Relaxed structures: CaPbO2

In CaPbO2, every Pb atom was replaced by Sr, Cd or Sn. Each began in the structure of CaPbO2, and the atoms and the lattice relaxed within its symmetry.

CaPbO2 (Pmma), relaxed in PBEsol (VASP):
{"group": "Pmma", "cell": {"a": 4.867, "b": 4.94, "c": 5.275}, "sites": [["Ca", "2f", 0.25, 0.5, 0.2772], ["O", "2e", 0.25, 0, 0.3296], ["O", "2f", 0.25, 0.5, 0.7265], ["Pb", "2e", 0.25, 0, 0.7595]]}

CaPbO2 (Pmma), relaxed in LDA (SIESTA):
{"group": "Pmma", "cell": {"a": 4.893, "b": 4.928, "c": 5.08}, "sites": [["Ca", "2f", 0.25, 0.5, 0.2663], ["O", "2e", 0.25, 0, 0.3078], ["O", "2f", 0.25, 0.5, 0.7397], ["Pb", "2e", 0.25, 0, 0.7631]]}

CaSnO2 (Pmma), unstable to distortion according to a learned potential, relaxed in LDA (SIESTA):
{"group": "Pmma", "cell": {"a": 4.706, "b": 4.746, "c": 5.256}, "sites": [["Ca", "2f", 0.25, 0.5, 0.2701], ["O", "2e", 0.25, 0, 0.3524], ["O", "2f", 0.25, 0.5, 0.7232], ["Sn", "2e", 0.25, 0, 0.7569]]}

CaCdO2 (Pmma), held on the lattice of CaPbO2, relaxed in PBEsol (VASP):
{"group": "Pmma", "cell": {"a": 4.869, "b": 4.941, "c": 5.267}, "sites": [["Ca", "2f", 0.25, 0.5, 0.239], ["Cd", "2e", 0.25, 0, 0.7273], ["O", "2e", 0.25, 0, 0.2722], ["O", "2f", 0.25, 0.5, 0.7639]]}
